Relaxed structures: BaNiSe2

One point defect at a time was put into BaNiSe2: Ni vacancy; Se vacancy. The perfect cell has 32 atoms. Its lattice was held, and the atoms relaxed.

A neutral Ni vacancy in BaNiSe2 (R-3m), 32-atom cell, spin-polarized, relaxed in PBEsol (VASP):
{"group": "R-3m", "cell": {"a": 8.176, "c": 38.957}, "sites": [["Ba", "6c", 0, 0, 0.2455], ["Ba", "18h", 0.0076, 0.5038, 0.7471], ["Ni", "3b", 0, 0, 0.5], ["Ni", "9d", 0, 0.5, 0.5], ["Ni", "9e", 0, 0.5, 0], ["Se", "6c", 0, 0, 0.1383], ["Se", "6c", 0, 0, 0.3646], ["Se", "18h", 0.0123, 0.5061, 0.1371], ["Se", "18h", 0.0273, 0.5137, 0.3619]]}

A neutral Se vacancy in BaNiSe2 (R-3m), 32-atom cell, spin-polarized, relaxed in PBEsol (VASP):
{"group": "R3m", "cell": {"a": 8.176, "c": 38.957}, "sites": [["Ba", "3a", 0, 0, 0.2488], ["Ba", "3a", 0, 0, 0.7533], ["Ba", "9b", 0.1672, 0.3344, 0.079], ["Ba", "9b", 0.1716, 0.3432, 0.5864], ["Ni", "3a", 0, 0, 0.0048], ["Ni", "3a", 0, 0, 0.5001], ["Ni", "9b", 0.0022, 0.5011, 0.4992], ["Ni", "9b", 0.1762, 0.3525, 0.3311], ["Se", "3a", 0, 0, 0.133], ["Se", "3a", 0, 0, 0.6333], ["Se", "3a", 0, 0, 0.8611], ["Se", "9b", 0.0114, 0.5057, 0.1359], ["Se", "9b", 0.0189, 0.5095, 0.3601], ["Se", "9b", 0.1685, 0.337, 0.197], ["Se", "9b", 0.1824, 0.3649, 0.9789]]}
